Relaxed structures: V7Zn

One point defect at a time was put into V7Zn: V vacancy (next to 7 V and 1 Zn); V vacancy (next to 13 V and 1 Zn). The perfect cell has 32 atoms. Its lattice was held, and the atoms relaxed.

V7Zn (R-3m), relaxed in r2SCAN+D3(BJ)-ATM:
{"group": "R-3m", "cell": {"a": 8.51, "c": 10.072}, "sites": [["V", "6c", 0, 0, 0.1226], ["V", "18h", 0.0036, 0.5018, 0.872], ["V", "18h", 0.008, 0.504, 0.6236], ["Zn", "6c", 0, 0, 0.3757]]}

A neutral V vacancy (next to 7 V and 1 Zn) in V7Zn (R-3m), 32-atom cell, relaxed in r2SCAN:
{"group": "R3m", "cell": {"a": 8.541, "c": 20.225}, "sites": [["V", "3a", 0, 0, 0.0464], ["V", "3a", 0, 0, 0.438], ["V", "3a", 0, 0, 0.5637], ["V", "9b", 0.0001, 0.5001, 0.0641], ["V", "9b", 0.0004, 0.5002, 0.9359], ["V", "9b", 0.014, 0.507, 0.1872], ["V", "9b", 0.0195, 0.5098, 0.5658], ["V", "9b", 0.1689, 0.3378, 0.0247], ["V", "9b", 0.1692, 0.3384, 0.1458], ["V", "9b", 0.1702, 0.3403, 0.7691], ["V", "9b", 0.1722, 0.3443, 0.6449], ["Zn", "3a", 0, 0, 0.1846], ["Zn", "3a", 0, 0, 0.3098], ["Zn", "3a", 0, 0, 0.6893], ["Zn", "3a", 0, 0, 0.8163]]}

A neutral V vacancy (next to 7 V and 1 Zn) in V7Zn (R-3m), 32-atom cell, relaxed in PBEsol:
{"group": "R3m", "cell": {"a": 8.45, "c": 20.2}, "sites": [["V", "3a", 0, 0, 0.0495], ["V", "3a", 0, 0, 0.4377], ["V", "3a", 0, 0, 0.5632], ["V", "9b", 0.0017, 0.5008, 0.0638], ["V", "9b", 0.0135, 0.5068, 0.187], ["V", "9b", 0.0197, 0.5098, 0.5656], ["V", "9b", 0.1674, 0.3349, 0.2693], ["V", "9b", 0.1682, 0.3363, 0.0244], ["V", "9b", 0.1691, 0.3381, 0.1458], ["V", "9b", 0.17, 0.3401, 0.7693], ["V", "9b", 0.1723, 0.3446, 0.6447], ["Zn", "3a", 0, 0, 0.1854], ["Zn", "3a", 0, 0, 0.3099], ["Zn", "3a", 0, 0, 0.6888], ["Zn", "3a", 0, 0, 0.8166]]}

A neutral V vacancy (next to 7 V and 1 Zn) in V7Zn (R-3m), 32-atom cell, relaxed in r2SCAN+D3(BJ)-ATM:
{"group": "R3m", "cell": {"a": 8.51, "c": 20.145}, "sites": [["V", "3a", 0, 0, 0.046], ["V", "3a", 0, 0, 0.4379], ["V", "3a", 0, 0, 0.5638], ["V", "9b", 0.0005, 0.5002, 0.936], ["V", "9b", 0.0137, 0.5068, 0.1873], ["V", "9b", 0.0195, 0.5098, 0.5659], ["V", "9b", 0.1667, 0.3334, 0.3974], ["V", "9b", 0.1691, 0.3381, 0.0248], ["V", "9b", 0.1691, 0.3381, 0.1458], ["V", "9b", 0.1701, 0.3401, 0.7692], ["V", "9b", 0.1722, 0.3443, 0.6448], ["Zn", "3a", 0, 0, 0.1845], ["Zn", "3a", 0, 0, 0.3096], ["Zn", "3a", 0, 0, 0.6894], ["Zn", "3a", 0, 0, 0.8166]]}

A neutral V vacancy (next to 13 V and 1 Zn) in V7Zn (R-3m), 32-atom cell, relaxed in r2SCAN:
31
Lattice="4.2705 2.4656 -6.7417 -4.2705 2.4656 -6.7417 0 4.9311 6.7417" pbc="T T T"
V 0.02 4.92 -12.258
Zn 0.016 4.922 -9.683
V -2.14 3.612 -8.798
V 2.181 3.672 -8.767
V 0.073 7.444 -8.798
Zn -0.021 4.943 -7.148
V -2.209 3.708 -6.306
V -0.045 7.456 -6.306
V 2.181 3.672 -6.178
V -0.09 2.463 -5.482
V -2.109 6.149 -5.531
V 2.093 6.243 -5.482
V 0.13 4.856 -4.541
V -2.086 3.749 -3.81
V -0.019 7.329 -3.81
V 0.053 2.55 -2.97
V -2.09 6.138 -2.995
V 2.089 6.076 -2.97
V -0.039 4.954 -2.075
V 2.127 3.703 -1.641
V -2.085 3.679 -1.27
V 0.042 7.363 -1.27
V 0.002 2.437 -0.427
V -2.198 6.2 -0.418
V 2.161 6.176 -0.427
Zn -0.001 4.931 0.459
V -0.076 2.388 2.123
V -2.178 6.189 2.136
V 2.164 6.269 2.123
Zn 0.009 4.926 2.948
V -0.042 4.955 5.512

A neutral V vacancy (next to 13 V and 1 Zn) in V7Zn (R-3m), 32-atom cell, relaxed in PBEsol:
31
Lattice="4.2251 2.4394 -6.7333 -4.2251 2.4394 -6.7333 0 4.8788 6.7333" pbc="T T T"
V 0.018 4.869 -12.241
Zn -0.004 4.881 -9.677
V -2.124 3.576 -8.788
V 2.155 3.634 -8.763
V 0.066 7.37 -8.788
Zn -0.017 4.888 -7.141
V -2.178 3.671 -6.294
V -0.043 7.369 -6.294
V 2.16 3.632 -6.187
V -0.077 2.442 -5.466
V -2.078 6.079 -5.507
V 2.072 6.163 -5.466
V 0.12 4.809 -4.542
V -2.073 3.706 -3.805
V -0.021 7.26 -3.805
V 0.05 2.517 -2.961
V 2.07 6.017 -2.961
V -2.071 6.074 -2.988
V -0.038 4.901 -2.088
V 2.101 3.666 -1.591
V -2.059 3.65 -1.272
V 0.035 7.277 -1.272
V 0.007 2.409 -0.43
V -2.17 6.132 -0.418
V 2.142 6.108 -0.43
Zn 0.006 4.876 0.444
V -0.073 2.358 2.113
V -2.157 6.124 2.13
V 2.146 6.202 2.113
Zn 0.008 4.874 2.94
V -0.034 4.898 5.5

A neutral V vacancy (next to 13 V and 1 Zn) in V7Zn (R-3m), 32-atom cell, relaxed in r2SCAN+D3(BJ)-ATM:
31
Lattice="4.2549 2.4566 -6.7149 -4.2549 2.4566 -6.7149 0 4.9131 6.7149" pbc="T T T"
V 0.018 4.903 -12.208
Zn 0.019 4.902 -9.645
V -2.131 3.597 -8.764
V 0.074 7.417 -8.764
V 2.173 3.659 -8.73
Zn -0.022 4.926 -7.121
V -2.201 3.696 -6.282
V -0.047 7.427 -6.282
V 2.171 3.66 -6.146
V -0.088 2.454 -5.459
V -2.102 6.127 -5.518
V 2.086 6.219 -5.459
V 0.129 4.839 -4.523
V -2.079 3.738 -3.795
V -0.022 7.301 -3.795
V 0.054 2.539 -2.96
V -2.085 6.117 -2.984
V 2.083 6.054 -2.96
V -0.036 4.934 -2.059
V 2.129 3.684 -1.67
V -2.077 3.663 -1.261
V 0.044 7.337 -1.261
V 0.003 2.432 -0.424
V -2.19 6.178 -0.413
V 2.15 6.151 -0.424
Zn -0.003 4.915 0.464
V -0.078 2.378 2.12
V -2.17 6.166 2.13
V 2.156 6.248 2.12
Zn 0.009 4.908 2.937
V -0.045 4.939 5.489
